Relaxed structures: RuPdAs

In RuPdAs, every Ru atom was replaced by Co, Cu or Os. Each began in the structure of RuPdAs, and the atoms and the lattice relaxed within its symmetry.

RuPdAs (F-43m), relaxed in SOGGA (VASP):
{"group": "F-43m", "cell": {"a": 5.696}, "sites": [["As", "4c", 0.25, 0.25, 0.25], ["Pd", "4b", 0, 0, 0.5], ["Ru", "4a", 0, 0, 0]]}

RuPdAs (F-43m), relaxed in r2SCAN+rVV10 (our DFT code):
{"group": "F-43m", "cell": {"a": 5.727}, "sites": [["As", "4c", 0.25, 0.25, 0.25], ["Pd", "4b", 0, 0, 0.5], ["Ru", "4a", 0, 0, 0]]}

RuPdAs (F-43m), relaxed in optB88-vdW (CP2K):
{"group": "F-43m", "cell": {"a": 5.835}, "sites": [["As", "4c", 0.25, 0.25, 0.25], ["Pd", "4b", 0, 0, 0.5], ["Ru", "4a", 0, 0, 0]]}

CoPdAs (F-43m), relaxed in SOGGA (VASP):
{"group": "F-43m", "cell": {"a": 5.566}, "sites": [["As", "4c", 0.25, 0.25, 0.25], ["Co", "4a", 0, 0, 0], ["Pd", "4b", 0, 0, 0.5]]}

CoPdAs (F-43m), relaxed in r2SCAN+rVV10 (our DFT code) (doubtful: a missing or small moment may come from starting with too little spin, or none):
{"group": "F-43m", "cell": {"a": 5.595}, "sites": [["As", "4c", 0.25, 0.25, 0.25], ["Co", "4a", 0, 0, 0], ["Pd", "4b", 0, 0, 0.5]]}

CoPdAs (F-43m), relaxed in HSE06 (our DFT code) (doubtful: a missing or small moment may come from starting with too little spin, or none):
{"group": "F-43m", "cell": {"a": 5.581}, "sites": [["As", "4c", 0.25, 0.25, 0.25], ["Co", "4a", 0, 0, 0], ["Pd", "4b", 0, 0, 0.5]]}

CuPdAs (F-43m), relaxed in PBEsol (our DFT code):
{"group": "F-43m", "cell": {"a": 5.743}, "sites": [["As", "4c", 0.25, 0.25, 0.25], ["Cu", "4a", 0, 0, 0], ["Pd", "4b", 0, 0, 0.5]]}

CuPdAs (F-43m), relaxed in SOGGA (VASP):
{"group": "F-43m", "cell": {"a": 5.722}, "sites": [["As", "4c", 0.25, 0.25, 0.25], ["Cu", "4a", 0, 0, 0], ["Pd", "4b", 0, 0, 0.5]]}

CuPdAs (F-43m), relaxed in r2SCAN+rVV10 (our DFT code):
{"group": "F-43m", "cell": {"a": 5.76}, "sites": [["As", "4c", 0.25, 0.25, 0.25], ["Cu", "4a", 0, 0, 0], ["Pd", "4b", 0, 0, 0.5]]}

CuPdAs (F-43m), relaxed in HSE06 (our DFT code):
{"group": "F-43m", "cell": {"a": 5.793}, "sites": [["As", "4c", 0.25, 0.25, 0.25], ["Cu", "4a", 0, 0, 0], ["Pd", "4b", 0, 0, 0.5]]}

OsPdAs (F-43m), relaxed in PBEsol (our DFT code):
{"group": "F-43m", "cell": {"a": 5.734}, "sites": [["As", "4c", 0.25, 0.25, 0.25], ["Os", "4a", 0, 0, 0], ["Pd", "4b", 0, 0, 0.5]]}

OsPdAs (F-43m), relaxed in optB86b-vdW (VASP):
{"group": "F-43m", "cell": {"a": 5.786}, "sites": [["As", "4c", 0.25, 0.25, 0.25], ["Os", "4a", 0, 0, 0], ["Pd", "4b", 0, 0, 0.5]]}

OsPdAs (F-43m), relaxed in SOGGA (VASP):
{"group": "F-43m", "cell": {"a": 5.72}, "sites": [["As", "4c", 0.25, 0.25, 0.25], ["Os", "4a", 0, 0, 0], ["Pd", "4b", 0, 0, 0.5]]}

OsPdAs (F-43m), relaxed in r2SCAN+rVV10 (our DFT code):
{"group": "F-43m", "cell": {"a": 5.741}, "sites": [["As", "4c", 0.25, 0.25, 0.25], ["Os", "4a", 0, 0, 0], ["Pd", "4b", 0, 0, 0.5]]}

OsPdAs (F-43m), relaxed in HSE06 (our DFT code):
{"group": "F-43m", "cell": {"a": 5.731}, "sites": [["As", "4c", 0.25, 0.25, 0.25], ["Os", "4a", 0, 0, 0], ["Pd", "4b", 0, 0, 0.5]]}

OsPdAs (F-43m), relaxed in optB88-vdW (CP2K):
{"group": "F-43m", "cell": {"a": 5.844}, "sites": [["As", "4c", 0.25, 0.25, 0.25], ["Os", "4a", 0, 0, 0], ["Pd", "4b", 0, 0, 0.5]]}

CoPdAs (F-43m), held on the lattice of RuPdAs, spin-polarized, relaxed in r2SCAN (our DFT code):
{"group": "F-43m", "cell": {"a": 5.746}, "sites": [["As", "4c", 0.25, 0.25, 0.25], ["Co", "4a", 0, 0, 0], ["Pd", "4b", 0, 0, 0.5]]}

CoPdAs (F-43m), held on the lattice of RuPdAs, spin-polarized, relaxed in PBEsol (our DFT code):
{"group": "F-43m", "cell": {"a": 5.713}, "sites": [["As", "4c", 0.25, 0.25, 0.25], ["Co", "4a", 0, 0, 0], ["Pd", "4b", 0, 0, 0.5]]}

CoPdAs (F-43m), held on the lattice of RuPdAs, spin-polarized, relaxed in SOGGA (VASP):
{"group": "F-43m", "cell": {"a": 5.696}, "sites": [["As", "4c", 0.25, 0.25, 0.25], ["Co", "4a", 0, 0, 0], ["Pd", "4b", 0, 0, 0.5]]}

CoPdAs (F-43m), held on the lattice of RuPdAs, spin-polarized, relaxed in r2SCAN+rVV10 (our DFT code):
{"group": "F-43m", "cell": {"a": 5.727}, "sites": [["As", "4c", 0.25, 0.25, 0.25], ["Co", "4a", 0, 0, 0], ["Pd", "4b", 0, 0, 0.5]]}

CoPdAs (F-43m), held on the lattice of RuPdAs, spin-polarized, relaxed in HSE06 (our DFT code):
{"group": "F-43m", "cell": {"a": 5.71}, "sites": [["As", "4c", 0.25, 0.25, 0.25], ["Co", "4a", 0, 0, 0], ["Pd", "4b", 0, 0, 0.5]]}
